Relaxed structures: Ge4SeTe3

In Ge4SeTe3, one Te atom in 9 (site 2 of 2) was replaced by As or Sb. All runs used one cell of 24 atoms, in which the atoms and the lattice relaxed.

Ge4SeTe3 (Cm), relaxed in r2SCAN (VASP):
{"group": "Cm", "cell": {"a": 12.016, "b": 8.233, "c": 4.371, "beta": 94.4}, "sites": [["Ge", "2a", 0.4869, 0, 0.0057], ["Ge", "2a", 0.4953, 0.5, 0.0136], ["Ge", "4b", 0.2499, 0.2403, 0.5266], ["Se", "2a", 0.2694, 0, 0.9223], ["Te", "2a", 0.2639, 0.5, 0.944], ["Te", "4b", 0.0133, 0.2501, 0.4466]]}

Ge4SeTe3 (Cm), relaxed in PBEsol (GPAW):
{"group": "Cm", "cell": {"a": 11.736, "b": 8.185, "c": 4.186, "beta": 91.58}, "sites": [["Ge", "2a", 0.0014, 0, 0.0047], ["Ge", "2a", 0.0117, 0.5, 0.0076], ["Ge", "4b", 0.247, 0.2605, 0.484], ["Se", "2a", 0.236, 0.5, 0.056], ["Te", "2a", 0.2394, 0, 0.0423], ["Te", "4b", 0.4877, 0.2499, 0.5447]]}

As substituting for Te (site 2 of 2) in Ge4SeTe3 (Cm), 1 in 9, relaxed in r2SCAN (VASP):
24
Lattice="-0.0109 -8.0757 -0.0114 5.6252 4.0512 4.2784 -6.648 4.041 8.7513" pbc="T T T"
Te -0.33 -6.048 2.358
Te -0.358 -2.01 2.394
Ge -0.221 -4.061 4.307
Ge -0.298 0.037 4.279
Te 2.453 0.024 4.544
Se 2.367 -4.032 4.634
Ge 2.507 -2.081 6.388
Ge 2.457 2.109 6.394
Ge -3.491 -1.94 6.453
Ge -3.583 1.938 6.497
Te -0.702 -2.005 6.747
Te -0.749 2.027 6.809
Ge -6.508 0.151 8.57
Ge -0.664 -0.033 8.703
Ge -0.571 4.09 8.74
Te 2.09 0.007 8.904
Te -3.842 4.045 8.95
Se -3.903 0.019 9.01
Se 2.021 4.062 9.002
Ge -3.613 -1.941 10.805
Ge -3.817 1.933 10.75
Te -1.03 2.031 11.069
As -1.003 6.073 11.064
Ge -0.963 7.937 12.832

As substituting for Te (site 2 of 2) in Ge4SeTe3 (Cm), 1 in 9, relaxed in PBEsol (GPAW):
24
Lattice="-0.0065 -8.107 -0.0045 5.5479 4.0603 4.2122 -6.264 4.0531 8.2283" pbc="T T T"
Te -0.202 -6.077 2.189
Te -0.272 -2.021 2.266
Ge -0.261 0.062 4.149
Ge -0.152 -4.108 4.161
Te -3.273 -4.062 4.298
Se -3.31 0.013 4.349
Se 2.484 -4.061 4.403
Te 2.525 0.019 4.357
Ge -3.274 -1.94 6.134
Ge 2.556 -2.109 6.197
Ge -3.402 1.94 6.172
Ge 2.459 2.115 6.227
Te -0.485 -2.018 6.398
Te -0.552 2.027 6.463
Ge -6.175 0.16 8.12
Ge -0.518 -0.061 8.386
Te -3.5 4.054 8.44
Ge -0.405 4.118 8.394
Se -3.533 0.012 8.475
Ge -3.335 -1.945 10.298
Ge -3.525 1.935 10.277
As -0.71 6.088 10.515
Te -0.734 2.032 10.56
Ge -0.729 7.951 12.321

Sb substituting for Te (site 2 of 2) in Ge4SeTe3 (Cm), 1 in 9, relaxed in r2SCAN (VASP):
24
Lattice="-0.0063 -8.1228 -0.0014 5.664 4.0665 4.2949 -6.6919 4.0582 8.7818" pbc="T T T"
Te -0.357 -6.09 2.396
Te -0.362 -2.029 2.413
Ge -0.215 -4.081 4.339
Ge -0.297 0.024 4.304
Te -3.542 -4.07 4.643
Te 2.455 0.011 4.568
Se 2.371 -4.062 4.666
Ge 2.507 -2.1 6.41
Ge 2.479 2.114 6.406
Ge -3.506 -1.956 6.478
Ge -3.555 1.95 6.486
Te -0.701 -2.029 6.775
Te -0.703 2.029 6.78
Ge -0.625 -0.027 8.708
Ge -6.527 0.052 8.687
Ge -0.531 4.092 8.742
Te -3.879 4.06 8.993
Se 2.048 4.068 9.033
Se -3.952 -0.004 9.071
Ge -3.759 -1.961 10.823
Ge -3.857 1.939 10.814
Te -1.039 2.033 11.13
Sb -0.989 6.097 11.058
Ge -0.952 -0.049 12.955

Sb substituting for Te (site 2 of 2) in Ge4SeTe3 (Cm), 1 in 9, relaxed in PBEsol (GPAW):
24
Lattice="-0.0096 -8.0746 0.0025 5.6322 4.0426 4.275 -6.3142 4.027 8.2995" pbc="T T T"
Te -0.26 -6.06 2.261
Te -0.277 -2.02 2.287
Ge -0.122 -4.069 4.227
Ge -0.232 0.033 4.215
Te -3.3 -4.049 4.332
Te 2.551 0.008 4.41
Se 2.501 -4.047 4.462
Ge -3.298 -1.936 6.19
Ge -3.35 1.929 6.203
Ge 2.578 -2.104 6.272
Ge 2.532 2.105 6.279
Te -0.492 -2.02 6.467
Te -0.499 2.015 6.476
Ge -6.19 0.046 8.284
Ge -6.288 3.975 8.266
Ge -0.445 -0.032 8.443
Te -3.525 4.032 8.522
Ge -0.328 4.072 8.458
Se -3.575 -0.01 8.569
Se 2.291 4.043 8.658
Ge -3.461 -1.943 10.391
Ge -3.544 1.919 10.378
Sb -0.694 6.051 10.62
Te -0.727 2.013 10.669
